CsCdI3 (Pm-3m)

This crystal was derived from CsPbBr3 (Pm-3m) by replacing Pb by Cd, then replacing Br by I.

r2SCAN: meta-GGA DFT (VASP), gave the structure
HSE06: hybrid DFT (VASP), at the r2SCAN geometry
PBEsol: plane-wave DFT (GPAW), relaxed for itself
SevenNet-0: machine-learned potential, relaxed for itself

Computing times, on virtual CPUs of a shared Intel Xeon server
Method | k-points | One run
r2SCAN (VASP) | 7×7×7 | not given
r2SCAN (GPAW) | 7×7×7 | 96 s on 4 CPUs
PBEsol (GPAW) | 7×7×7 | 66 s on 2 CPUs
MS2 (VASP) | 7×7×7 | not given
HSE06 (VASP) | 4×4×4 | not given
SevenNet-0 | n/a | under 1 s on 1 CPU
One run is the wall time to compute the 5-atom cell from scratch, at fixed geometry with those k-points, plus any analysis of its bands, orbitals and charges, which differs between methods.

A machine-learned potential finds that this structure, once disturbed, distorts and gains at least 51 meV per atom. Spin-orbit coupling is left out of the properties listed below, though the crystal holds I. The formation energy's elemental references include the I2 molecule. The density of states is a broadened average over interpolated bands, and can be 20% or more from the value at the Fermi level itself.

Cubic, Pm-3m (No. 221), with a = 5.985 Å
I 3c (0, 1/2, 1/2)
Cs 1a (0, 0, 0)
Cd 1b (1/2, 1/2, 1/2)

Band gap (eV): r2SCAN gives 0.16, HSE06 gives 0.59, PBEsol gives 0.00
Formation energy (eV/atom): r2SCAN gives −1.267, PBEsol gives −1.133, SevenNet-0 gives −1.087
Volume per atom (Å³): r2SCAN gives 42.89, PBEsol gives 40.90, SevenNet-0 gives 44.09
Bulk modulus (GPa): r2SCAN gives 22, PBEsol gives 23, SevenNet-0 gives 20
Density of states at E_F (states/eV per atom): PBEsol gives 0.35
Shear modulus (GPa): r2SCAN gives 11, PBEsol gives 10, SevenNet-0 gives 8
Debye temperature from elasticity (K): r2SCAN gives 142, PBEsol gives 139, SevenNet-0 gives 126

BLYP in the program Quantum ESPRESSO disagrees on the volume per atom, giving 47.84 Å³.

At 0 K, PBEsol finds no imaginary vibration at the zone centre, though local-orbital PBEsol in the program SIESTA finds a vibration that is very soft or unstable.